Relaxed structures: Cd2HgZnSe4

In Cd2HgZnSe4, every Se atom was replaced by S or Te. Each began in the structure of Cd2HgZnSe4, and the atoms and the lattice relaxed within its symmetry.

Cd2HgZnS4 (P3m1), relaxed in PBE (VASP):
{"group": "P3m1", "cell": {"a": 4.113, "c": 13.548}, "sites": [["Cd", "1a", 0, 0, 0.2503], ["Cd", "1c", "2/3", "1/3", 0.5074], ["Hg", "1c", "2/3", "1/3", 0.9884], ["S", "1a", 0, 0, 0.0615], ["S", "1a", 0, 0, 0.5751], ["S", "1c", "2/3", "1/3", 0.3186], ["S", "1c", "2/3", "1/3", 0.798], ["Zn", "1a", 0, 0, 0.749]]}

Cd2HgZnTe4 (P3m1), relaxed in PBE (VASP):
{"group": "P3m1", "cell": {"a": 4.599, "c": 15.158}, "sites": [["Cd", "1a", 0, 0, 0.2494], ["Cd", "1c", "2/3", "1/3", 0.5053], ["Hg", "1c", "2/3", "1/3", 0.9913], ["Te", "1a", 0, 0, 0.0606], ["Te", "1a", 0, 0, 0.5728], ["Te", "1c", "2/3", "1/3", 0.3167], ["Te", "1c", "2/3", "1/3", 0.802], ["Zn", "1a", 0, 0, 0.7502]]}

Cd2HgZnS4 (P3m1), held on the lattice of Cd2HgZnSe4, relaxed in r2SCAN (VASP):
{"group": "P3m1", "cell": {"a": 4.252, "c": 14.056}, "sites": [["Cd", "1a", 0, 0, 0.2511], ["Cd", "1c", "2/3", "1/3", 0.5081], ["Hg", "1c", "2/3", "1/3", 0.9897], ["S", "1a", 0, 0, 0.0613], ["S", "1a", 0, 0, 0.5745], ["S", "1c", "2/3", "1/3", 0.3186], ["S", "1c", "2/3", "1/3", 0.7985], ["Zn", "1a", 0, 0, 0.7464]]}

Cd2HgZnS4 (P3m1), held on the lattice of Cd2HgZnSe4, relaxed in PBE (VASP):
{"group": "P3m1", "cell": {"a": 4.307, "c": 14.189}, "sites": [["Cd", "1a", 0, 0, 0.2515], ["Cd", "1c", "2/3", "1/3", 0.508], ["Hg", "1c", "2/3", "1/3", 0.9907], ["S", "1a", 0, 0, 0.0613], ["S", "1a", 0, 0, 0.5736], ["S", "1c", "2/3", "1/3", 0.3181], ["S", "1c", "2/3", "1/3", 0.7988], ["Zn", "1a", 0, 0, 0.7463]]}
